Relaxed structures: PdNiSi2

One point defect at a time was put into PdNiSi2: Si vacancy (8-fold site); Pd vacancy; Ni interstitial. The perfect cell has 32 atoms. Its lattice was held, and the atoms relaxed.

A neutral Si vacancy (8-fold site) in PdNiSi2 (P21/m), 32-atom cell, relaxed in PBE:
31
Lattice="-5.3946 0 -5.9005 5.4405 0 -5.9429 -5.4175 -6.8273 0.0212" pbc="T T T"
Ni 0.008 -0.876 -10.699
Pd -2.657 -4.267 -10.05
Si -4.492 -5.973 -9.332
Si -6.272 -4.267 -8.402
Si -0.839 -0.897 -8.407
Pd -8.096 -5.974 -7.688
Pd -2.642 -6.025 -7.714
Pd -2.642 -2.509 -7.714
Ni -5.363 -5.994 -7.045
Ni -5.363 -2.54 -7.045
Ni 0.116 -2.529 -6.998
Si -3.726 -4.267 -6.441
Si 1.628 -4.267 -6.365
Si -3.783 -0.86 -6.353
Si 1.634 -0.847 -6.374
Si -1.596 -5.972 -5.483
Si -1.596 -2.562 -5.483
Si -6.986 -5.948 -5.419
Si -6.986 -2.586 -5.419
Ni -5.381 -4.267 -4.878
Ni -0.047 -4.267 -4.806
Ni -0.015 -0.831 -4.778
Pd -2.737 -4.267 -4.113
Pd -2.717 -0.857 -4.119
Pd 2.701 -0.85 -4.141
Si -4.639 -5.868 -3.36
Si -4.639 -2.666 -3.36
Si 0.903 -2.561 -3.431
Si -0.862 -0.809 -2.485
Pd -2.702 -2.56 -1.787
Ni -5.325 -6.005 -1.055

A neutral Pd vacancy in PdNiSi2 (P21/m), 32-atom cell, relaxed in PBE:
31
Lattice="-5.3946 0 -5.9005 5.4405 0 -5.9429 -5.4175 -6.8273 0.0212" pbc="T T T"
Ni -0.009 -0.816 -10.728
Pd -2.688 -4.347 -9.979
Si -4.461 -5.974 -9.246
Si -6.28 -4.255 -8.412
Si -0.853 -4.28 -8.351
Si -0.862 -0.866 -8.433
Pd -8.079 -5.974 -7.676
Pd -2.672 -2.659 -7.697
Ni -5.384 -5.974 -7.054
Ni -5.346 -2.594 -7.022
Ni 0.071 -2.527 -7.043
Si 1.689 -0.659 -6.452
Si -3.729 -4.461 -6.431
Si 1.649 -4.225 -6.375
Si -3.769 -0.895 -6.354
Si -1.709 -5.974 -5.653
Si -7.018 -5.974 -5.436
Si -6.988 -2.597 -5.411
Si -1.57 -2.524 -5.432
Ni -5.417 -4.297 -4.783
Ni -0.032 -4.304 -4.806
Ni 0.001 -0.824 -4.805
Pd -2.718 -4.253 -4.104
Pd 2.7 -0.867 -4.126
Pd -2.711 -0.774 -4.057
Si 0.885 -2.568 -3.45
Si -4.527 -5.974 -3.382
Si -4.533 -2.552 -3.429
Si -0.875 -0.84 -2.43
Pd -2.695 -2.462 -1.775
Ni -5.355 -5.974 -1.109

A neutral Ni interstitial in PdNiSi2 (P21/m), 32-atom cell, relaxed in PBE:
33
Lattice="-5.3946 0 -5.9005 5.4405 0 -5.9429 -5.4175 -6.8273 0.0212" pbc="T T T"
Ni 0.076 -0.853 -10.6
Pd -2.721 -4.255 -10.045
Si -4.55 -5.922 -9.343
Si -0.845 -4.287 -8.417
Si -6.263 -4.247 -8.396
Si -0.852 -0.853 -8.407
Pd -2.727 -5.845 -7.796
Pd -8.068 -5.963 -7.692
Pd -2.651 -2.572 -7.713
Ni -5.314 -2.599 -7.053
Ni -5.386 -5.981 -7.024
Ni 0.032 -2.553 -7.045
Si 1.56 -0.853 -6.473
Ni 3.816 -0.853 -6.479
Si -3.806 -4.273 -6.364
Si 1.611 -4.262 -6.385
Si -3.795 -0.853 -6.359
Si -1.633 -2.55 -5.467
Si -7.051 -5.985 -5.445
Si -1.453 -5.838 -5.336
Si -6.871 -2.697 -5.314
Ni -5.431 -4.373 -4.772
Ni -0.014 -4.161 -4.794
Ni -0.041 -0.853 -4.842
Pd -2.744 -4.279 -4.124
Pd -2.716 -0.853 -4.119
Pd 2.68 -0.853 -4.099
Si -4.52 -6.014 -3.403
Si -4.573 -2.612 -3.422
Si 0.898 -2.52 -3.424
Si -0.839 -0.853 -2.6
Pd -2.75 -2.689 -1.874
Ni -5.337 -5.935 -1.131
